Relaxed structures: Fe4CoPt3

Films of Fe4CoPt3 with (100) faces were cut to different thicknesses. Each has the bulk's composition, and bare surfaces. Indices refer to the conventional cell of the ordered crystal (I4/mmm). On the tetragonal axes of the simpler crystal in which Co and Pt aren't told apart, (100) is of the type {110}. The in-plane lattice was held at the bulk's, and all atoms relaxed.

Fe4CoPt3 (I4/mmm), spin-polarized, relaxed in PBEsol:
{"group": "I4/mmm", "cell": {"a": 3.756, "c": 14.541}, "sites": [["Co", "2a", 0, 0, 0], ["Fe", "8g", 0, 0.5, 0.1207], ["Pt", "2b", 0, 0, 0.5], ["Pt", "4e", 0, 0, 0.2499]]}

The (100) surface of Fe4CoPt3 (I4/mmm), 3.8 Å film, spin-polarized, relaxed in r2SCAN:
16
Lattice="14.2337 0 0 0 3.8783 0 0 0 14.8768" pbc="T T F"
Fe 1.814 0 6.323
Fe 12.42 0 6.323
Pt 0 1.939 6.379
Pt 3.646 1.939 6.506
Pt 10.588 1.939 6.506
Fe 5.425 0 6.555
Fe 8.809 0 6.555
Co 7.117 1.939 6.823
Co 0 0 8.054
Fe 1.692 1.939 8.322
Fe 12.542 1.939 8.322
Pt 3.471 0 8.371
Pt 10.763 0 8.371
Pt 7.117 0 8.498
Fe 5.303 1.939 8.554
Fe 8.931 1.939 8.554

The (100) surface of Fe4CoPt3 (I4/mmm), 3.8 Å film, spin-polarized, relaxed in PBEsol:
16
Lattice="14.5413 0 0 0 3.7564 0 0 0 14.8768" pbc="T T F"
Pt 0 1.878 6.282
Fe 1.838 0 6.486
Fe 12.703 0 6.486
Pt 3.689 1.878 6.503
Pt 10.852 1.878 6.503
Fe 5.595 0 6.698
Fe 8.946 0 6.698
Co 7.271 1.878 6.852
Co 0 0 8.025
Fe 1.676 1.878 8.179
Fe 12.866 1.878 8.179
Pt 3.582 0 8.373
Pt 10.96 0 8.373
Fe 5.432 1.878 8.391
Fe 9.109 1.878 8.391
Pt 7.271 0 8.595

The (100) surface of Fe4CoPt3 (I4/mmm), 5.6 Å film, spin-polarized, relaxed in r2SCAN:
24
Lattice="14.2337 0 0 0 3.8783 0 0 0 16.7537" pbc="T T F"
Fe 5.541 0 6.26
Fe 8.693 0 6.26
Pt 3.724 1.939 6.472
Co 7.117 1.939 6.53
Pt 10.51 1.939 6.472
Fe 1.775 0 6.647
Fe 12.459 0 6.647
Pt 0 1.939 6.555
Co 0 0 8.377
Pt 3.777 0 8.377
Pt 7.117 0 8.377
Pt 10.457 0 8.377
Fe 1.828 1.939 8.377
Fe 5.472 1.939 8.377
Fe 8.761 1.939 8.377
Fe 12.406 1.939 8.377
Fe 1.775 0 10.107
Fe 12.459 0 10.107
Pt 0 1.939 10.199
Co 7.117 1.939 10.224
Pt 3.724 1.939 10.282
Pt 10.51 1.939 10.282
Fe 5.541 0 10.494
Fe 8.693 0 10.494

The (100) surface of Fe4CoPt3 (I4/mmm), 5.6 Å film, spin-polarized, relaxed in PBEsol:
24
Lattice="14.5413 0 0 0 3.7564 0 0 0 16.7537" pbc="T T F"
Fe 5.581 0 6.512
Fe 8.96 0 6.512
Pt 3.685 1.878 6.477
Pt 10.856 1.878 6.477
Fe 1.783 0 6.647
Fe 12.758 0 6.647
Pt 0 1.878 6.595
Co 7.271 1.878 6.587
Co 0 0 8.377
Pt 3.703 0 8.377
Pt 7.271 0 8.377
Pt 10.838 0 8.377
Fe 1.83 1.878 8.377
Fe 5.504 1.878 8.377
Fe 9.038 1.878 8.377
Fe 12.711 1.878 8.377
Fe 1.783 0 10.106
Fe 12.758 0 10.106
Fe 5.581 0 10.242
Fe 8.96 0 10.242
Pt 0 1.878 10.159
Co 7.271 1.878 10.167
Pt 3.685 1.878 10.277
Pt 10.856 1.878 10.277

The (100) surface of Fe4CoPt3 (I4/mmm), 7.5 Å film, spin-polarized, relaxed in r2SCAN:
32
Lattice="14.2337 0 0 0 3.8783 0 0 0 18.6305" pbc="T T F"
Pt 0 1.939 6.268
Fe 5.66 0 6.425
Fe 8.574 0 6.425
Fe 1.929 0 6.455
Fe 12.305 0 6.455
Pt 3.916 1.939 6.482
Pt 10.318 1.939 6.482
Co 7.117 1.939 6.774
Co 0 0 8.079
Fe 1.805 1.939 8.064
Fe 12.429 1.939 8.064
Pt 3.742 0 8.361
Pt 10.492 0 8.361
Pt 7.117 0 8.632
Fe 5.457 1.939 8.64
Fe 8.776 1.939 8.64
Fe 1.659 0 9.99
Fe 12.574 0 9.99
Pt 0 1.939 9.999
Pt 3.375 1.939 10.269
Pt 10.858 1.939 10.269
Fe 5.312 0 10.567
Fe 8.922 0 10.567
Co 7.117 1.939 10.552
Co 0 0 11.857
Pt 3.201 0 12.149
Pt 11.033 0 12.149
Fe 1.457 1.939 12.205
Fe 5.188 1.939 12.175
Fe 9.045 1.939 12.175
Fe 12.777 1.939 12.205
Pt 7.117 0 12.363

The (100) surface of Fe4CoPt3 (I4/mmm), 7.5 Å film, spin-polarized, relaxed in PBEsol:
32
Lattice="14.5413 0 0 0 3.7564 0 0 0 18.6305" pbc="T T F"
Pt 0 1.878 6.425
Pt 3.866 1.878 6.49
Pt 10.675 1.878 6.49
Fe 1.859 0 6.553
Fe 5.743 0 6.605
Fe 8.799 0 6.605
Fe 12.682 0 6.553
Co 7.271 1.878 6.819
Co 0 0 8.181
Fe 1.845 1.878 8.186
Fe 12.696 1.878 8.186
Pt 3.737 0 8.355
Pt 10.804 0 8.355
Fe 5.533 1.878 8.565
Fe 9.009 1.878 8.565
Pt 7.271 0 8.664
Pt 0 1.878 9.967
Fe 1.738 0 10.065
Fe 12.803 0 10.065
Pt 3.533 1.878 10.275
Pt 11.008 1.878 10.275
Fe 5.426 0 10.445
Fe 9.116 0 10.445
Co 7.271 1.878 10.449
Co 0 0 11.811
Fe 1.528 1.878 12.025
Fe 13.013 1.878 12.025
Pt 3.405 0 12.141
Pt 11.137 0 12.141
Fe 5.412 1.878 12.077
Fe 9.13 1.878 12.077
Pt 7.271 0 12.206

The (100) surface of Fe4CoPt3 (I4/mmm), 9.4 Å film, spin-polarized, relaxed in r2SCAN:
40
Lattice="14.2337 0 0 0 3.8783 0 0 0 20.5073" pbc="T T F"
Fe 5.487 0 6.245
Fe 8.747 0 6.245
Pt 0 1.939 6.428
Pt 3.648 1.939 6.428
Pt 10.586 1.939 6.428
Fe 1.721 0 6.51
Fe 12.512 0 6.51
Co 7.117 1.939 6.485
Co 0 0 8.322
Pt 3.627 0 8.323
Pt 7.117 0 8.291
Pt 10.607 0 8.323
Fe 1.744 1.939 8.295
Fe 5.429 1.939 8.292
Fe 8.805 1.939 8.292
Fe 12.49 1.939 8.295
Fe 1.735 0 10.254
Fe 5.444 0 10.254
Fe 8.79 0 10.254
Fe 12.499 0 10.254
Pt 0 1.939 10.254
Pt 3.607 1.939 10.254
Co 7.117 1.939 10.254
Pt 10.627 1.939 10.254
Co 0 0 12.185
Pt 3.627 0 12.184
Pt 7.117 0 12.216
Pt 10.607 0 12.184
Fe 1.744 1.939 12.212
Fe 5.429 1.939 12.215
Fe 8.805 1.939 12.215
Fe 12.49 1.939 12.212
Fe 1.721 0 13.997
Fe 12.512 0 13.997
Co 7.117 1.939 14.022
Pt 0 1.939 14.079
Pt 3.648 1.939 14.08
Pt 10.586 1.939 14.08
Fe 5.487 0 14.262
Fe 8.747 0 14.262

The (100) surface of Fe4CoPt3 (I4/mmm), 9.4 Å film, spin-polarized, relaxed in PBEsol:
40
Lattice="14.5413 0 0 0 3.7564 0 0 0 20.5073" pbc="T T F"
Pt 3.659 1.878 6.485
Pt 10.882 1.878 6.485
Fe 5.591 0 6.567
Fe 8.951 0 6.567
Pt 0 1.878 6.561
Co 7.271 1.878 6.628
Fe 1.749 0 6.653
Fe 12.792 0 6.653
Co 0 0 8.391
Pt 3.661 0 8.36
Pt 7.271 0 8.445
Pt 10.881 0 8.36
Fe 1.778 1.878 8.365
Fe 5.512 1.878 8.369
Fe 9.03 1.878 8.369
Fe 12.763 1.878 8.365
Fe 1.759 0 10.254
Fe 5.493 0 10.254
Fe 9.048 0 10.254
Fe 12.782 0 10.254
Pt 0 1.878 10.254
Pt 3.633 1.878 10.254
Co 7.271 1.878 10.254
Pt 10.908 1.878 10.254
Co 0 0 12.117
Pt 3.661 0 12.147
Pt 7.271 0 12.062
Pt 10.881 0 12.147
Fe 1.778 1.878 12.142
Fe 5.512 1.878 12.138
Fe 9.03 1.878 12.138
Fe 12.763 1.878 12.142
Fe 1.749 0 13.855
Fe 5.591 0 13.94
Fe 8.951 0 13.94
Fe 12.792 0 13.855
Pt 0 1.878 13.946
Co 7.271 1.878 13.879
Pt 3.659 1.878 14.022
Pt 10.882 1.878 14.022
